Relaxed structures: Cs3RhF6

A uniaxial stress strained Cs3RhF6 along [010]. Positive strain is tensile. Indices refer to the conventional cell of the ordered crystal (C2/m). The atoms and the rest of the lattice relaxed, so that the only stress is the imposed one.

Cs3RhF6 (C2/m), relaxed in PBEsol (GPAW):
{"group": "C2/m", "cell": {"a": 11.287, "b": 6.464, "c": 6.875, "beta": 123.45}, "sites": [["Cs", "2a", 0, 0, 0], ["Cs", "4i", 0.2388, 0, 0.7323], ["F", "4i", 0.2018, 0.5, 0.7736], ["F", "8j", 0.0443, 0.2825, 0.3428], ["Rh", "2d", 0, 0.5, 0.5]]}

Cs3RhF6 (C2/m), -2% uniaxial strain along [010], relaxed in r2SCAN (VASP):
{"group": "C2/m", "cell": {"a": 11.403, "b": 6.394, "c": 6.983, "beta": 123.65}, "sites": [["Cs", "2a", 0, 0, 0], ["Cs", "4i", 0.2389, 0, 0.7357], ["F", "4i", 0.2008, 0.5, 0.7677], ["F", "8j", 0.0417, 0.2813, 0.3426], ["Rh", "2d", 0, 0.5, 0.5]]}

Cs3RhF6 (C2/m), -2% uniaxial strain along [010], relaxed in PBEsol (GPAW):
{"group": "C2/m", "cell": {"a": 11.299, "b": 6.335, "c": 6.961, "beta": 123.31}, "sites": [["Cs", "2a", 0, 0, 0], ["Cs", "4i", 0.2367, 0, 0.7319], ["F", "4i", 0.2009, 0.5, 0.7713], ["F", "8j", 0.0445, 0.2795, 0.344], ["Rh", "2d", 0, 0.5, 0.5]]}

Cs3RhF6 (C2/m), -1% uniaxial strain along [010], relaxed in r2SCAN (VASP):
{"group": "C2/m", "cell": {"a": 11.4, "b": 6.459, "c": 6.941, "beta": 123.74}, "sites": [["Cs", "2a", 0, 0, 0], ["Cs", "4i", 0.2399, 0, 0.7357], ["F", "4i", 0.2013, 0.5, 0.7683], ["F", "8j", 0.0414, 0.283, 0.3416], ["Rh", "2d", 0, 0.5, 0.5]]}

Cs3RhF6 (C2/m), -1% uniaxial strain along [010], relaxed in PBEsol (GPAW):
{"group": "C2/m", "cell": {"a": 11.292, "b": 6.399, "c": 6.917, "beta": 123.39}, "sites": [["Cs", "2a", 0, 0, 0], ["Cs", "4i", 0.2378, 0, 0.7323], ["F", "4i", 0.2013, 0.5, 0.7728], ["F", "8j", 0.0446, 0.281, 0.3436], ["Rh", "2d", 0, 0.5, 0.5]]}

Cs3RhF6 (C2/m), +1% uniaxial strain along [010], relaxed in r2SCAN (VASP):
{"group": "C2/m", "cell": {"a": 11.408, "b": 6.589, "c": 6.854, "beta": 123.98}, "sites": [["Cs", "2a", 0, 0, 0], ["Cs", "4i", 0.242, 0, 0.7362], ["F", "4i", 0.2027, 0.5, 0.7689], ["F", "8j", 0.0396, 0.2863, 0.3382], ["Rh", "2d", 0, 0.5, 0.5]]}

Cs3RhF6 (C2/m), +1% uniaxial strain along [010], relaxed in PBEsol (GPAW):
{"group": "C2/m", "cell": {"a": 11.286, "b": 6.529, "c": 6.831, "beta": 123.52}, "sites": [["Cs", "2a", 0, 0, 0], ["Cs", "4i", 0.2399, 0, 0.7323], ["F", "4i", 0.2024, 0.5, 0.774], ["F", "8j", 0.0437, 0.284, 0.3416], ["Rh", "2d", 0, 0.5, 0.5]]}

Cs3RhF6 (C2/m), +2% uniaxial strain along [010], relaxed in r2SCAN (VASP):
{"group": "C2/m", "cell": {"a": 11.412, "b": 6.655, "c": 6.81, "beta": 124.08}, "sites": [["Cs", "2a", 0, 0, 0], ["Cs", "4i", 0.2433, 0, 0.7366], ["F", "4i", 0.2033, 0.5, 0.7691], ["F", "8j", 0.0387, 0.2879, 0.3365], ["Rh", "2d", 0, 0.5, 0.5]]}

Cs3RhF6 (C2/m), +2% uniaxial strain along [010], relaxed in PBEsol (GPAW):
{"group": "C2/m", "cell": {"a": 11.287, "b": 6.593, "c": 6.787, "beta": 123.6}, "sites": [["Cs", "2a", 0, 0, 0], ["Cs", "4i", 0.2411, 0, 0.7325], ["F", "4i", 0.203, 0.5, 0.7745], ["F", "8j", 0.0431, 0.2855, 0.3403], ["Rh", "2d", 0, 0.5, 0.5]]}

Cs3RhF6 (C2/m), +2% uniaxial strain along [010], other dimensions held, relaxed in r2SCAN (VASP):
{"group": "C2/m", "cell": {"a": 11.406, "b": 6.655, "c": 6.898, "beta": 123.9}, "sites": [["Cs", "2a", 0, 0, 0], ["Cs", "4i", 0.2412, 0, 0.7339], ["F", "4i", 0.2022, 0.5, 0.7687], ["F", "8j", 0.0402, 0.2875, 0.3399], ["Rh", "2d", 0, 0.5, 0.5]]}

Cs3RhF6 (C2/m), +2% uniaxial strain along [010], other dimensions held, relaxed in PBEsol (GPAW):
{"group": "C2/m", "cell": {"a": 11.287, "b": 6.593, "c": 6.875, "beta": 123.46}, "sites": [["Cs", "2a", 0, 0, 0], ["Cs", "4i", 0.2391, 0, 0.7298], ["F", "4i", 0.202, 0.5, 0.7733], ["F", "8j", 0.0439, 0.2852, 0.3429], ["Rh", "2d", 0, 0.5, 0.5]]}
